Relaxed structures: YSc3AlN5

In YSc3AlN5, a fraction x of the Al atoms was replaced by Ga. Every composition used one cell of 20 atoms with 2 of these sites, and the atoms and the lattice relaxed.

YSc3GaN5 (P1), relaxed in PBEsol (VASP):
20
Lattice="-3.7735 -3.7032 1.5929 0.0002 0.0003 6.3728 -5.9682 3.7783 -1.5933" pbc="T T T"
N -2.161 0.848 0
Sc -4.296 1.503 0
N -6.552 2.376 0
Sc -3.801 -3.684 1.593
Sc -2.683 -0.685 1.593
N -4.826 -0.034 1.594
Y -7.021 0.741 1.593
N -3.283 -2.156 3.186
Ga -5.234 -1.515 3.185
N -7.753 -0.758 3.186
N -2.161 0.848 3.186
Sc -4.295 1.503 3.186
N -6.552 2.376 3.186
Sc -3.801 -3.683 4.779
Sc -2.683 -0.685 4.78
N -4.826 -0.034 4.78
Y -7.021 0.742 4.779
N -3.283 -2.156 6.373
Ga -5.233 -1.515 6.372
N -7.753 -0.758 6.373
